Relaxed structures: In2PAs

Biaxial strain was applied to In2PAs in the (001) plane. Positive strain is tensile. The atoms and the rest of the lattice relaxed, so that the only stress is the imposed one.

In2PAs (P-4m2), -0.5% biaxial strain in the (001) plane, relaxed in PBEsol (GPAW):
{"group": "P-4m2", "cell": {"a": 4.202, "c": 6.003}, "sites": [["As", "1b", 0.5, 0.5, 0], ["In", "2g", 0, 0.5, 0.2582], ["P", "1d", 0, 0, 0.5]]}

In2PAs (P-4m2), +0.5% biaxial strain in the (001) plane, relaxed in PBEsol (GPAW):
{"group": "P-4m2", "cell": {"a": 4.245, "c": 5.936}, "sites": [["As", "1b", 0.5, 0.5, 0], ["In", "2g", 0, 0.5, 0.2583], ["P", "1d", 0, 0, 0.5]]}

In2PAs (P-4m2), +1% biaxial strain in the (001) plane, relaxed in PBEsol (GPAW):
{"group": "P-4m2", "cell": {"a": 4.266, "c": 5.903}, "sites": [["As", "1b", 0.5, 0.5, 0], ["In", "2g", 0, 0.5, 0.2583], ["P", "1d", 0, 0, 0.5]]}

In2PAs (P-4m2), +1% biaxial strain in the (001) plane, other dimensions held, relaxed in PBEsol (GPAW):
{"group": "P-4m2", "cell": {"a": 4.266, "c": 5.969}, "sites": [["As", "1b", 0.5, 0.5, 0], ["In", "2g", 0, 0.5, 0.2583], ["P", "1d", 0, 0, 0.5]]}
